Relaxed structures: HfNi3

In HfNi3, a fraction x of the Ni atoms was replaced by Cu. Every composition used one cell of 16 atoms with 12 of these sites, and the atoms and the lattice relaxed.

Hf2CuNi5 (Pmm2), relaxed in r2SCAN:
{"group": "Pmm2", "cell": {"a": 4.193, "b": 5.254, "c": 4.677}, "sites": [["Cu", "1c", 0.5, 0, 0.2209], ["Hf", "1a", 0, 0, 0.844], ["Hf", "1d", 0.5, 0.5, 0.1447], ["Ni", "1b", 0, 0.5, 0.7933], ["Ni", "2g", 0, 0.245, 0.3424], ["Ni", "2h", 0.5, 0.2612, 0.6562]]}

Hf2CuNi5 (Pmm2), relaxed in PBEsol:
{"group": "Pmm2", "cell": {"a": 4.181, "b": 5.228, "c": 4.656}, "sites": [["Cu", "1c", 0.5, 0, 0.2187], ["Hf", "1a", 0, 0, 0.8441], ["Hf", "1d", 0.5, 0.5, 0.1452], ["Ni", "1b", 0, 0.5, 0.7944], ["Ni", "2g", 0, 0.2454, 0.3422], ["Ni", "2h", 0.5, 0.2603, 0.6566]]}

HfCu2Ni (Pmn21), relaxed in r2SCAN:
{"group": "Pmn2_1", "cell": {"a": 4.405, "b": 4.612, "c": 5.29}, "sites": [["Cu", "2a", 0, 0.1928, 0.501], ["Cu", "2a", 0, 0.652, 0.2532], ["Hf", "2a", 0, 0.1512, 0.9997], ["Ni", "2a", 0, 0.6638, 0.7462]]}

HfCu2Ni (Pmn21), relaxed in PBEsol:
{"group": "Pmn2_1", "cell": {"a": 4.394, "b": 4.59, "c": 5.258}, "sites": [["Cu", "2a", 0, 0.191, 0.5009], ["Cu", "2a", 0, 0.6527, 0.2536], ["Hf", "2a", 0, 0.1519, 0.9996], ["Ni", "2a", 0, 0.6639, 0.746]]}

Hf4Cu11Ni (Cm), relaxed in PBEsol:
{"group": "Cm", "cell": {"a": 9.038, "b": 8.752, "c": 7.096, "beta": 129.19}, "sites": [["Cu", "2a", 0.2021, 0, 0.7473], ["Cu", "2a", 0.2037, 0.5, 0.7438], ["Cu", "2a", 0.3464, 0.5, 0.5052], ["Cu", "2a", 0.3511, 0, 0.5049], ["Cu", "2a", 0.4581, 0, 0.2565], ["Cu", "4b", 0.0471, 0.2495, 0.7561], ["Cu", "4b", 0.293, 0.2507, 0.2422], ["Cu", "4b", 0.4019, 0.2483, 0.9947], ["Hf", "2a", 0.077, 0, 0.0111], ["Hf", "2a", 0.0839, 0.5, 0.0059], ["Hf", "4b", 0.168, 0.2448, 0.4921], ["Ni", "2a", 0.4578, 0.5, 0.255]]}

HfCu3 (Pmmn), relaxed in r2SCAN:
{"group": "Pmmn", "origin": 2, "cell": {"a": 4.399, "b": 5.586, "c": 4.518}, "sites": [["Cu", "2b", 0.25, 0.75, 0.1931], ["Cu", "4e", 0.25, 0.5075, 0.6598], ["Hf", "2a", 0.25, 0.25, 0.1543]]}

HfCu3 (Pmmn), relaxed in PBEsol:
{"group": "Pmmn", "origin": 2, "cell": {"a": 4.382, "b": 5.554, "c": 4.497}, "sites": [["Cu", "2b", 0.25, 0.75, 0.1912], ["Cu", "4e", 0.25, 0.5077, 0.6602], ["Hf", "2a", 0.25, 0.25, 0.1551]]}
